Relaxed structures: Mo3Ge

In Mo3Ge, one Ge atom in 8 was replaced by Fe, Co or Cu. All runs used one cell of 32 atoms, in which the atoms and the lattice relaxed.

Fe substituting for Ge in Mo3Ge (Pm-3n), 1 in 8, spin-polarized, relaxed in PBEsol (our DFT code):
{"group": "Im-3", "cell": {"a": 9.806}, "sites": [["Fe", "2a", 0, 0, 0], ["Ge", "6b", 0, 0, 0.5], ["Ge", "8c", 0.25, 0.25, 0.25], ["Mo", "24g", 0, 0.2477, 0.1244], ["Mo", "24g", 0, 0.2485, 0.3748]]}

Fe substituting for Ge in Mo3Ge (Pm-3n), 1 in 8, spin-polarized, relaxed in r2SCAN (VASP) (doubtful):
{"group": "Im-3", "cell": {"a": 9.876}, "sites": [["Fe", "2a", 0, 0, 0], ["Ge", "6b", 0, 0, 0.5], ["Ge", "8c", 0.25, 0.25, 0.25], ["Mo", "24g", 0, 0.2486, 0.3748], ["Mo", "24g", 0, 0.2486, 0.1244]]}

Co substituting for Ge in Mo3Ge (Pm-3n), 1 in 8, relaxed in PBEsol (our DFT code):
{"group": "Im-3", "cell": {"a": 9.796}, "sites": [["Co", "2a", 0, 0, 0], ["Ge", "6b", 0, 0, 0.5], ["Ge", "8c", 0.25, 0.25, 0.25], ["Mo", "24g", 0, 0.2466, 0.1246], ["Mo", "24g", 0, 0.2487, 0.3748]]}

Co substituting for Ge in Mo3Ge (Pm-3n), 1 in 8, relaxed in r2SCAN (VASP):
{"group": "Im-3", "cell": {"a": 9.86}, "sites": [["Co", "2a", 0, 0, 0], ["Ge", "6b", 0, 0, 0.5], ["Ge", "8c", 0.25, 0.25, 0.25], ["Mo", "24g", 0, 0.2467, 0.1245], ["Mo", "24g", 0, 0.2487, 0.3748]]}

Cu substituting for Ge in Mo3Ge (Pm-3n), 1 in 8, relaxed in PBEsol (our DFT code):
{"group": "Im-3", "cell": {"a": 9.803}, "sites": [["Cu", "2a", 0, 0, 0], ["Ge", "6b", 0, 0, 0.5], ["Ge", "8c", 0.25, 0.25, 0.25], ["Mo", "24g", 0, 0.248, 0.1247], ["Mo", "24g", 0, 0.2495, 0.3748]]}

Cu substituting for Ge in Mo3Ge (Pm-3n), 1 in 8, relaxed in r2SCAN (VASP):
{"group": "Im-3", "cell": {"a": 9.866}, "sites": [["Cu", "2a", 0, 0, 0], ["Ge", "6b", 0, 0, 0.5], ["Ge", "8c", 0.25, 0.25, 0.25], ["Mo", "24g", 0, 0.2481, 0.1247], ["Mo", "24g", 0, 0.2495, 0.3748]]}

Cu substituting for Ge in Mo3Ge (Pm-3n), 1 in 8, relaxed in HISS (our DFT code):
{"group": "Im-3", "cell": {"a": 9.771}, "sites": [["Cu", "2a", 0, 0, 0], ["Ge", "6b", 0, 0, 0.5], ["Ge", "8c", 0.25, 0.25, 0.25], ["Mo", "24g", 0, 0.2483, 0.1248], ["Mo", "24g", 0, 0.2496, 0.3748]]}

Cu substituting for Ge in Mo3Ge (Pm-3n), 1 in 8, relaxed in HSE06 (our DFT code):
{"group": "Im-3", "cell": {"a": 9.807}, "sites": [["Cu", "2a", 0, 0, 0], ["Ge", "6b", 0, 0, 0.5], ["Ge", "8c", 0.25, 0.25, 0.25], ["Mo", "24g", 0, 0.2482, 0.1247], ["Mo", "24g", 0, 0.2495, 0.3748]]}
